Relaxed structures: Cu2Ga2SSe3

In Cu2Ga2SSe3, every Ga atom was replaced by Al or In. Each began in the structure of Cu2Ga2SSe3, and the atoms and the lattice relaxed within its symmetry.

Cu2Al2SSe3 (C2), relaxed in PBE (GPAW):
{"group": "C2", "cell": {"a": 12.309, "b": 5.58, "c": 5.577, "beta": 116.54}, "sites": [["Al", "4c", 0.1226, 0.6159, 0.8786], ["Cu", "4c", 0.118, 0.1365, 0.3517], ["S", "2a", 0, 0.384, 0], ["Se", "2b", 0, 0.8701, 0.5], ["Se", "4c", 0.2498, 0.3705, 0.7494]]}

Cu2In2SSe3 (C2), relaxed in PBE (GPAW):
{"group": "C2", "cell": {"a": 13.015, "b": 5.794, "c": 5.798, "beta": 116.37}, "sites": [["Cu", "4c", 0.118, 0.135, 0.3516], ["In", "4c", 0.1238, 0.6166, 0.8778], ["S", "2a", 0, 0.3506, 0], ["Se", "2b", 0, 0.9031, 0.5], ["Se", "4c", 0.2499, 0.8716, 0.2832]]}

Cu2Al2SSe3 (C2), held on the lattice of Cu2Ga2SSe3, relaxed in PBE (GPAW):
{"group": "C2", "cell": {"a": 12.436, "b": 5.622, "c": 5.605, "beta": 116.47}, "sites": [["Al", "4c", 0.1226, 0.6157, 0.8789], ["Cu", "4c", 0.118, 0.1365, 0.352], ["S", "2a", 0, 0.3846, 0], ["Se", "2b", 0, 0.869, 0.5], ["Se", "4c", 0.2499, 0.3709, 0.7503]]}
